Relaxed structures: TiSi3O8

The amount of N in TiSi3O8 was varied, by putting it in place of one O atom (site 4 of 4) in cells of 24 and 12 atoms. In each cell the atoms and the lattice relaxed.

N substituting for O (site 4 of 4) in TiSi3O8 (P2/m), 6.25% N, spin-polarized, relaxed in r2SCAN (VASP):
24
Lattice="-4.3007 -2.7427 -0.0008 4.3007 -2.7427 0.0008 0.0015 2.7427 8.664" pbc="T T T"
O -0.812 -4.114 0.807
N -0.845 -1.371 0.818
O -2.998 -2.756 1.258
O 1.303 -2.729 1.259
Si 2.176 -1.371 2.048
Si -2.165 -1.371 2.08
O -1.357 -2.75 2.878
O -1.357 0.008 2.878
O -3.377 -1.371 3.393
O 0.923 -1.371 3.396
Ti -0.001 -2.739 4.335
Ti -0.001 -0.003 4.335
O -0.929 -1.371 5.277
O 3.378 -1.371 5.275
O 1.355 -2.739 5.795
O 1.355 -0.004 5.795
Si -2.165 -1.371 6.606
Si 2.148 -1.371 6.595
O -1.306 0.007 7.406
O 2.995 -0.007 7.407
O 0.831 -1.371 7.848
O 0.846 1.371 7.831
Si 0.011 -2.735 8.657
Si 0.011 -0.008 8.657

N substituting for O (site 4 of 4) in TiSi3O8 (P2/m), 6.25% N, spin-polarized, relaxed in PBEsol (Quantum ESPRESSO):
24
Lattice="-4.3091 -2.7416 -0.0026 4.3091 -2.7416 0.0026 0.0052 2.7416 8.6789" pbc="T T T"
O -0.814 -4.112 0.81
N -0.848 -1.371 0.819
O -3.001 -2.755 1.263
O 1.308 -2.728 1.265
Si -2.16 -1.371 2.08
Si 2.181 -1.371 2.057
O -1.352 -2.749 2.886
O -1.352 0.007 2.886
O -3.382 -1.371 3.403
O 0.928 -1.371 3.409
Ti 0.003 -2.739 4.343
Ti 0.003 -0.003 4.343
O -0.926 -1.371 5.279
O 3.388 -1.371 5.278
O 1.355 -2.738 5.801
O 1.355 -0.004 5.801
Si -2.168 -1.371 6.612
Si 2.152 -1.371 6.606
O -1.308 0.006 7.414
O 3.001 -0.006 7.417
O 0.849 1.371 7.845
O 0.832 -1.371 7.861
Si 0.011 -2.737 8.675
Si 0.011 -0.005 8.675

N substituting for O (site 4 of 4) in TiSi3O8 (P2/m), 12.5% N, spin-polarized, relaxed in r2SCAN (VASP):
12
Lattice="0 -2.7552 0 -4.3141 0 0.0036 0.0074 0 -8.6773" pbc="T T T"
N -0.834 -1.378 -7.865
O -3.016 0 -7.403
Si -2.158 -1.378 -6.594
O -1.372 0 -5.772
O -3.396 -1.378 -5.274
Ti -0.001 0 -4.332
O -0.919 -1.378 -3.39
O -2.944 0 -2.881
Si -2.161 -1.378 -2.074
O -1.299 0 -1.269
O -3.451 -1.378 -0.835
Si -4.294 0 -0.013

N substituting for O (site 4 of 4) in TiSi3O8 (P2/m), 12.5% N, spin-polarized, relaxed in PBEsol (Quantum ESPRESSO):
12
Lattice="0 -2.7542 0 -4.3216 0 0.0003 0.0007 0 -8.6909" pbc="T T T"
N -0.844 -1.377 -7.878
O -3.024 0 -7.413
Si -2.16 -1.377 -6.607
O -1.37 0 -5.78
O -3.403 -1.377 -5.277
Ti -0.001 0 -4.339
O -0.921 -1.377 -3.403
O -2.956 0 -2.892
Si -2.17 -1.377 -2.081
O -1.305 0 -1.276
O -3.462 -1.377 -0.839
Si -4.307 0 -0.012
